Computed properties of CaNi2Pd2Pb6 (Amm2)

This crystal was built from CaPd4Ga6 (P-6m2) by replacing 50% of the Pd by Ni in an ordered pattern, then replacing Ga by Pb.

r2SCAN: meta-GGA DFT (our DFT code), gave the structure
HSE06: hybrid DFT (our DFT code), at the r2SCAN geometry
PBEsol: plane-wave DFT (our DFT code), relaxed for itself

Computing times, on virtual CPUs of a shared AMD EPYC server
Method | k-points | One run
r2SCAN (our DFT code) | 5×5×8 | 2.8 min on 1 CPU
r2SCAN (GPAW) | 5×5×8 | not given
PBEsol (our DFT code) | 5×5×8 | 2.1 min on 1 CPU
r2SCAN+rVV10 (our DFT code) | 5×5×8 | 1.8 min on 8 CPUs
HSE06 (our DFT code) | 5×5×8 | 91 s on 12 CPUs
HISS (our DFT code) | 5×5×8 | 93 s on 12 CPUs
One run is the wall time to compute the 11-atom cell from scratch, at fixed geometry with those k-points, plus any analysis of its bands, orbitals and charges, which differs between methods.

The properties listed below are for a state with no moment on Ni. HSE06 tends to make a metal's bands too wide and its moments too large, so a GGA is often nearer to measurement. The density of states is a broadened average over interpolated bands, and can be 20% or more from the value at the Fermi level itself.

Property | Method and value
Formation energy (eV/atom) | r2SCAN gives −0.125, PBEsol gives −0.120
Volume per atom (Å³) | r2SCAN gives 22.71, PBEsol gives 22.18
Bulk modulus (GPa) | PBEsol gives 73
Density of states within 0.4 eV of E_F (states/eV per atom) | r2SCAN gives 0.51, HSE06 gives 0.43, PBEsol gives 0.53
Shear modulus (GPa) | PBEsol gives 17
Debye temperature from elasticity (K) | PBEsol gives 148

It has no band gap in r2SCAN, and the states at the Fermi level are mainly Pb p and Ni d. It has none in HSE06 or HISS either. r2SCAN-L in the program VASP has no result, as it failed a test of convergence.

At 0 K, PBEsol finds no imaginary vibration at the zone centre.

data_CaNi2Pd2Pb6
_symmetry_space_group_name_H-M 'Amm2'
_symmetry_Int_Tables_number 38
_cell_length_a 4.374
_cell_length_b 7.929
_cell_length_c 14.406
_cell_angle_alpha 90
_cell_angle_beta 90
_cell_angle_gamma 90
loop_
_atom_site_label
_atom_site_fract_x
_atom_site_fract_y
_atom_site_fract_z
Ca1 0 0 0.0312
Pb1 0 0.3014 0.2335
Pb2 0 0 0.5201
Pb3 0.5 0.2378 0.4019
Pb4 0.5 0 0.2057
Ni1 0 0 0.3322
Pd1 0.5 0.312 0.1016
Ni2 0.5 0 0.7702